Relaxed structures: MnIrCoSn

In MnIrCoSn, every Mn atom was replaced by V, Cr or Cu. Each began in the structure of MnIrCoSn, and the atoms and the lattice relaxed within its symmetry.

MnIrCoSn (F-43m), spin-polarized, relaxed in SOGGA (VASP):
{"group": "F-43m", "cell": {"a": 6.09}, "sites": [["Co", "4d", 0.25, 0.25, 0.75], ["Ir", "4c", 0.25, 0.25, 0.25], ["Mn", "4a", 0, 0, 0], ["Sn", "4b", 0, 0, 0.5]]}

VIrCoSn (F-43m), spin-polarized, unstable to distortion according to a learned potential, relaxed in SOGGA (VASP):
{"group": "F-43m", "cell": {"a": 6.116}, "sites": [["Co", "4c", 0.25, 0.25, 0.25], ["Ir", "4d", 0.25, 0.25, 0.75], ["Sn", "4b", 0, 0, 0.5], ["V", "4a", 0, 0, 0]]}

CrIrCoSn (F-43m), spin-polarized, relaxed in SOGGA (VASP):
{"group": "F-43m", "cell": {"a": 6.092}, "sites": [["Co", "4c", 0.25, 0.25, 0.25], ["Cr", "4a", 0, 0, 0], ["Ir", "4d", 0.25, 0.25, 0.75], ["Sn", "4b", 0, 0, 0.5]]}

CuIrCoSn (F-43m), relaxed in SOGGA (VASP):
{"group": "F-43m", "cell": {"a": 6.024}, "sites": [["Co", "4d", 0.25, 0.25, 0.75], ["Cu", "4a", 0, 0, 0], ["Ir", "4c", 0.25, 0.25, 0.25], ["Sn", "4b", 0, 0, 0.5]]}

VIrCoSn (F-43m), held on the lattice of MnIrCoSn, spin-polarized, relaxed in PBEsol (VASP):
{"group": "F-43m", "cell": {"a": 6.108}, "sites": [["Co", "4c", 0.25, 0.25, 0.25], ["Ir", "4d", 0.25, 0.25, 0.75], ["Sn", "4b", 0, 0, 0.5], ["V", "4a", 0, 0, 0]]}

VIrCoSn (F-43m), held on the lattice of MnIrCoSn, spin-polarized, relaxed in SOGGA (VASP):
{"group": "F-43m", "cell": {"a": 6.09}, "sites": [["Co", "4d", 0.25, 0.25, 0.75], ["Ir", "4c", 0.25, 0.25, 0.25], ["Sn", "4b", 0, 0, 0.5], ["V", "4a", 0, 0, 0]]}
